Relaxed structures: PtSe2

Biaxial strain was applied to PtSe2 in the (0001) plane. Positive strain is tensile. The atoms and the rest of the lattice relaxed, so that the only stress is the imposed one.

PtSe2 (P-3m1), -1.5% biaxial strain in the (0001) plane, relaxed in rev-vdW-DF2 (CP2K):
{"group": "P-3m1", "cell": {"a": 3.731, "c": 5.245}, "sites": [["Pt", "1a", 0, 0, 0], ["Se", "2d", "1/3", "2/3", 0.2554]]}

PtSe2 (P-3m1), -3% biaxial strain in the (0001) plane, relaxed in rev-vdW-DF2 (CP2K):
{"group": "P-3m1", "cell": {"a": 3.674, "c": 5.449}, "sites": [["Pt", "1a", 0, 0, 0], ["Se", "2d", "1/3", "2/3", 0.2516]]}

PtSe2 (P-3m1), -4.5% biaxial strain in the (0001) plane, relaxed in PBE+D3(BJ) (VASP):
{"group": "P-3m1", "cell": {"a": 3.602, "c": 5.188}, "sites": [["Pt", "1a", 0, 0, 0], ["Se", "2d", "1/3", "2/3", 0.266]]}

PtSe2 (P-3m1), -4.5% biaxial strain in the (0001) plane, relaxed in rev-vdW-DF2 (CP2K) (doubtful: it relaxed to a cell whose proportions differ from the given one's by over 8%):
{"group": "P-3m1", "cell": {"a": 3.617, "c": 5.68}, "sites": [["Pt", "1a", 0, 0, 0], ["Se", "2d", "1/3", "2/3", 0.2472]]}

PtSe2 (P-3m1), -4.5% biaxial strain in the (0001) plane, other dimensions held, relaxed in PBE+D3(BJ) (VASP):
{"group": "P-3m1", "cell": {"a": 3.602, "c": 4.818}, "sites": [["Pt", "1a", 0, 0, 0], ["Se", "2d", "1/3", "2/3", 0.2813]]}

PtSe2 (P-3m1), -4.5% biaxial strain in the (0001) plane, other dimensions held, relaxed in rev-vdW-DF2 (CP2K):
{"group": "P-3m1", "cell": {"a": 3.617, "c": 5.095}, "sites": [["Pt", "1a", 0, 0, 0], ["Se", "2d", "1/3", "2/3", 0.2717]]}
